Relaxed structures: PtCu3

The amount of Na in PtCu3 was varied, by putting it in place of one Pt atom in cells of 32 and 16 atoms. In each cell the atoms and the lattice relaxed.

PtCu3 (Pm-3m), relaxed in rVV10 (VASP):
{"group": "Pm-3m", "cell": {"a": 3.762}, "sites": [["Cu", "3c", 0, 0.5, 0.5], ["Pt", "1a", 0, 0, 0]]}

Na substituting for Pt in PtCu3 (Pm-3m), 12.5% Na, relaxed in r2SCAN (VASP):
{"group": "Pm-3m", "cell": {"a": 7.395}, "sites": [["Cu", "12i", 0, 0.2534, 0.2534], ["Cu", "12j", 0.2503, 0.2503, 0.5], ["Na", "1a", 0, 0, 0], ["Pt", "1b", 0.5, 0.5, 0.5], ["Pt", "3c", 0, 0.5, 0.5], ["Pt", "3d", 0, 0, 0.5]]}

Na substituting for Pt in PtCu3 (Pm-3m), 12.5% Na, relaxed in PBEsol (Quantum ESPRESSO):
{"group": "Pm-3m", "cell": {"a": 7.346}, "sites": [["Cu", "12i", 0, 0.2533, 0.2533], ["Cu", "12j", 0.2502, 0.2502, 0.5], ["Na", "1a", 0, 0, 0], ["Pt", "1b", 0.5, 0.5, 0.5], ["Pt", "3c", 0, 0.5, 0.5], ["Pt", "3d", 0, 0, 0.5]]}

Na substituting for Pt in PtCu3 (Pm-3m), 25% Na, relaxed in r2SCAN (VASP):
{"group": "Im-3m", "cell": {"a": 7.418}, "sites": [["Cu", "24h", 0, 0.2533, 0.2533], ["Na", "2a", 0, 0, 0], ["Pt", "6b", 0, 0, 0.5]]}

Na substituting for Pt in PtCu3 (Pm-3m), 25% Na, relaxed in PBEsol (Quantum ESPRESSO):
{"group": "Im-3m", "cell": {"a": 7.369}, "sites": [["Cu", "24h", 0, 0.2531, 0.2531], ["Na", "2a", 0, 0, 0], ["Pt", "6b", 0, 0, 0.5]]}

Na substituting for Pt in PtCu3 (Pm-3m), 25% Na, relaxed in rVV10 (VASP):
{"group": "Im-3m", "cell": {"a": 7.563}, "sites": [["Cu", "24h", 0, 0.2527, 0.2527], ["Na", "2a", 0, 0, 0], ["Pt", "6b", 0, 0, 0.5]]}
